Crystal record: Hf2ZrTiSe8 (P2/m)

The starting structure is that of HfSe2 (P-3m1), with 1/4 of the Hf replaced by Zr and 1/4 of the Hf replaced by Ti in one ordered arrangement.

The geometry is from HSE06+D3 (VASP, 450 eV cutoff) under symmetry constraints. Single-point runs followed with the hybrid HISS+SOC (our DFT code) and r2SCAN (our DFT code). Values from r2SCAN+D3(BJ) (our DFT code) follow a separate relaxation.

Computing times, on virtual CPUs of a shared AMD EPYC server
Method | k-points | One run
HSE06+D3 (VASP) | 2×4×2 | not given
r2SCAN+D3(BJ) (our DFT code) | 4×8×4 | 1.9 min on 2 CPUs
r2SCAN (our DFT code) | 4×8×4 | 3 min on 2 CPUs
HISS+SOC (our DFT code) | 2×4×2 | 3.4 min on 6 CPUs
One run is the wall time to compute the 12-atom cell from scratch, at fixed geometry with those k-points, plus any analysis of its bands, orbitals and charges, which differs between methods. Semilocal runs correct the energies, forces and stresses of HSE06+D3 (VASP) and HISS+SOC (our DFT code) for a coarse k-mesh, and a single run's time leaves them out.

HSE06+D3 (VASP): In tests on layered crystals, this functional mostly had a layer's own lattice within 1%, but put the layers 2 to 3% too far apart. HISS is a doubly range-separated hybrid on PBE, with exact exchange only at middle range. The HSE06+D3 k-mesh is coarse, which can put its gap about 0.05 eV off.

Monoclinic, P2/m (No. 10), with a = 8.951 Å, b = 3.700 Å, c = 8.989 Å, β = 91.0°
Ti 1g (1/2, 0, 1/2)
Se 2m (0.539, 0, 0.219), 2n (0.213, 1/2, 0.037), 2m (0.042, 0, 0.705), 2n (0.304, 1/2, 0.456)
Zr 1a (0, 0, 0)
Hf 2n (0.252, 1/2, 0.744)

Band gap (eV): HSE06+D3 gives 0.73, r2SCAN+D3(BJ) gives 0.31, HISS+SOC gives 0.85, r2SCAN gives 0.30
Formation energy (eV/atom): r2SCAN+D3(BJ) gives −1.485
Volume per atom (Å³): HSE06+D3 gives 24.81, r2SCAN+D3(BJ) gives 24.51

In HSE06+D3 the gap is indirect; the valence edge is mainly Se p; the conduction edge is mainly Ti d and Hf d. Local-orbital LDA in the program GPAW disagrees on the band gap, giving 0.00 eV. rVV10 in our DFT code disagrees on the band gap, giving 0.05 eV.